Computed properties of Li3Ag4Au4 (Cm)

Li3Ag4Au4 was modelled from Pd3Au8 (C2/m) by replacing Pd by Li, then replacing 50% of the Au by Ag in an ordered pattern.

The geometry is from r2SCAN (VASP, 520 eV cutoff) under symmetry constraints. Values from PBEsol (VASP) and the machine-learned potential PET-OMAD-S follow a separate relaxation.

Computing times, on virtual CPUs of a shared Intel Xeon server
Method | k-points | One run
r2SCAN (VASP) | 9×9×3 | not given
r2SCAN (GPAW) | 9×9×3 | 4.7 min on 8 CPUs
PBEsol (VASP) | 9×9×3 | not given
OFR2 (VASP) | 9×9×3 | not given
PET-OMAD-S | n/a | under 1 s on 1 CPU
One run is the wall time to compute the 11-atom cell from scratch, at fixed geometry with those k-points, plus any analysis of its bands, orbitals and charges, which differs between methods.

The density of states is a broadened average over interpolated bands, and can be 20% or more from the value at the Fermi level itself.

Method | Formation energy (eV/atom) | Volume per atom (Å³) | Bulk modulus (GPa) | Density of states within 0.4 eV of E_F (states/eV per atom)
r2SCAN | −0.303 | 16.48 | n/a | 0.25
PBEsol | −0.280 | 15.93 | n/a | 0.26
PET-OMAD-S | −0.267 | 15.92 | 94 | n/a

It has no band gap in r2SCAN.

At 0 K, PET-OMAD-S finds no imaginary vibration in a supercell of 44 atoms. Its r2SCAN energy of mixing from Li3Au8 and Li3Ag8 in the C2/m structure is −44 meV/atom.

The crystal is monoclinic, Cm (No. 8), with a = 9.045 Å, b = 4.064 Å, c = 10.197 Å, β = 104.7°. Its sites are Li 2a (0.997, 0, 0.0059), 2a (0.902, 0, 0.3572), 2a (0.097, 0, 0.6373); Au 2a (0.823, 0, 0.7298), 2a (0.723, 0, 0.0882), 2a (0.366, 0, 0.5433), 2a (0.455, 0, 0.1842); Ag 2a (0.182, 0, 0.2736), 2a (0.272, 0, 0.9095), 2a (0.636, 0, 0.4555), 2a (0.547, 0, 0.8154).